Ta2RhCo (P4/mmm)

The starting structure is a calculated one from the Alexandria database (agm003176624).

The geometry is from PBEsol (our DFT code, 420 eV cutoff) under symmetry constraints. Values from the hybrid HSE06 (our DFT code) follow a separate relaxation.

Computing times, on virtual CPUs of a shared AMD EPYC server
Method | k-points | One run
PBEsol (our DFT code) | 13×13×5 | 16 s on 1 CPU
r2SCAN (our DFT code) | 13×13×5 | 25 s on 1 CPU
HSE06 (our DFT code) | 11×11×4 | 67 s on 2 CPUs
One run is the wall time to compute the 4-atom cell from scratch, at fixed geometry with those k-points, plus any analysis of its bands, orbitals and charges, which differs between methods.

The properties listed below are for a state with no moment on Co. The plasma energy is the unscreened one, from the bands' slopes on the Fermi surface, which was sampled on a fine grid of its own, and not on the k-mesh. It is not the plasmon's energy, which is shifted by transitions between bands. Among metals that have been measured, Drude fits to optical data mostly come within 10% of such values for simple and noble metals. They are up to about 40% lower for transition metals and their compounds, and lower still for strongly correlated ones. The mean over directions is a root mean square. Spin-orbit coupling can matter with Ta: in tests on metals with 5d elements, it lowered the plasma energy by 5% typically and 17% at most. The product ρλ of resistivity and mean free path follows from the Fermi surface alone, which was sampled on a fine grid of its own, and not on the k-mesh. It assumes one mean free path λ for all electrons, and gives neither ρ nor λ by itself. The smaller it is, the less resistivity a thin film's or wire's surfaces add. As a guide to real films it is rough: among metals that have been measured, fits to resistivity against thickness match it for some, and are larger for most, at times tenfold. The mean over directions is a harmonic one. Spin-orbit coupling can matter with Ta: in tests on W and Pt, it raised ρλ by 10 to 25%. HSE06 tends to make a metal's bands too wide and its moments too large, so a GGA is often nearer to measurement.

The crystal is tetragonal (P4/mmm). Its primitive cell in POSCAR format:
Ta2RhCo
1.0
2.8083 0 0
0 2.8083 0
0 0 7.3624
Co Rh Ta
1 1 2
Direct
0.5 0.5 0
0.5 0.5 0.5
0 0 0.237
0 0 0.763

At 0 K, PBEsol finds an imaginary vibration in a supercell of 200 atoms, which may only come from too few k-points, though PBEsol in the program Quantum ESPRESSO finds no imaginary vibration at the zone centre.

Method | Formation energy (eV/atom) | Volume per atom (Å³) | Drude plasma energy (mean over directions), in eV | Resistivity times mean free path, ρλ (mean over directions), in 10⁻¹⁶ Ω m²
PBEsol | −0.305 | 14.52 | 6.14 | 6.95
HSE06 | −0.185 | 14.63 | n/a | n/a

It has no band gap in PBEsol, and the states at the Fermi level are mainly Ta d and Co d. It has none in HSE06 either.